Relaxed structures: Mg4CuO5

In Mg4CuO5, a fraction x of the Cu atoms was replaced by Au. Every composition used one cell of 20 atoms with 2 of these sites, and the atoms and the lattice relaxed.

Mg8CuAuO10 (P4/m), unstable to distortion according to a learned potential, relaxed in PBEsol (VASP):
{"group": "P4/m", "cell": {"a": 6.839, "c": 4.178}, "sites": [["Au", "1a", 0, 0, 0], ["Cu", "1d", 0.5, 0.5, 0.5], ["Mg", "4j", 0.2042, 0.3928, 0], ["Mg", "4k", 0.1072, 0.6888, 0.5], ["O", "1b", 0, 0, 0.5], ["O", "1c", 0.5, 0.5, 0], ["O", "4j", 0.1102, 0.6773, 0], ["O", "4k", 0.1916, 0.389, 0.5]]}

Mg4AuO5 (I4/m), relaxed in r2SCAN (VASP):
{"group": "I4/m", "cell": {"a": 6.951, "c": 4.217}, "sites": [["Au", "2a", 0, 0, 0], ["Mg", "8h", 0.11, 0.307, 0.5], ["O", "2b", 0, 0, 0.5], ["O", "8h", 0.1187, 0.3253, 0]]}

Mg4AuO5 (I4/m), relaxed in PBEsol (VASP):
{"group": "I4/m", "cell": {"a": 6.95, "c": 4.226}, "sites": [["Au", "2a", 0, 0, 0], ["Mg", "8h", 0.11, 0.3064, 0.5], ["O", "2b", 0, 0, 0.5], ["O", "8h", 0.1175, 0.3243, 0]]}
